HfPd9Sn2 (P4/mmm)

The starting structure is a calculated one from the Alexandria database (agm005856758).

Method
r2SCAN: meta-GGA DFT (our DFT code), gave the structure
HSE06: hybrid DFT (our DFT code), relaxed for itself
PBEsol: plane-wave DFT (our DFT code), relaxed for itself
PBEsol+SOC: all-electron DFT (FLEUR), at the r2SCAN geometry

Computing times, on virtual CPUs of a shared AMD EPYC server
Method | k-points | One run
r2SCAN (our DFT code) | 8×8×3 | 60 s on 1 CPU
PBEsol (our DFT code) | 8×8×3 | 44 s on 1 CPU
PBEsol+SOC (FLEUR) | 8×8×3 | not given
r2SCAN+SOC (our DFT code) | 8×8×3 | 82 s on 2 CPUs
HISS (our DFT code) | 8×8×3 | 69 s on 8 CPUs
HSE06 (our DFT code) | 8×8×3 | 49 s on 8 CPUs
One run is the wall time to compute the 12-atom cell from scratch, at fixed geometry with those k-points, plus any analysis of its bands, orbitals and charges, which differs between methods.

HSE06 tends to make a metal's bands too wide and its moments too large, so a GGA is often nearer to measurement. The density of states is a broadened average over interpolated bands, and can be 20% or more from the value at the Fermi level itself.

Structure
The crystal is tetragonal, P4/mmm (No. 123), with a = 3.995 Å, c = 11.989 Å. Its sites are Pd 1c (1/2, 1/2, 0), 2e (0, 1/2, 1/2), 2h (1/2, 1/2, 0.3326), 4i (0, 1/2, 0.1633); Sn 2g (0, 0, 0.3336); Hf 1a (0, 0, 0).

Properties
Property | r2SCAN | HSE06 | PBEsol | PBEsol+SOC
Formation energy (eV/atom) | −0.641 | −0.814 | −0.670 | n/a
Volume per atom (Å³) | 15.95 | 15.92 | 15.62 | n/a
Bulk modulus (GPa) | 174 | n/a | 186 | n/a
Density of states within 0.4 eV of E_F (states/eV per atom) | 0.23 | 0.17 | 0.28 | 0.29
Shear modulus (GPa) | 71 | n/a | 77 | n/a
Debye temperature from elasticity (K) | 323 | n/a | 336 | n/a
Highest phonon at Γ (cm⁻¹) | n/a | n/a | 204 | n/a

It has no band gap in r2SCAN. It has none in HISS or HSE06 either.

Stability
At 0 K, PBEsol finds no imaginary vibration at the zone centre.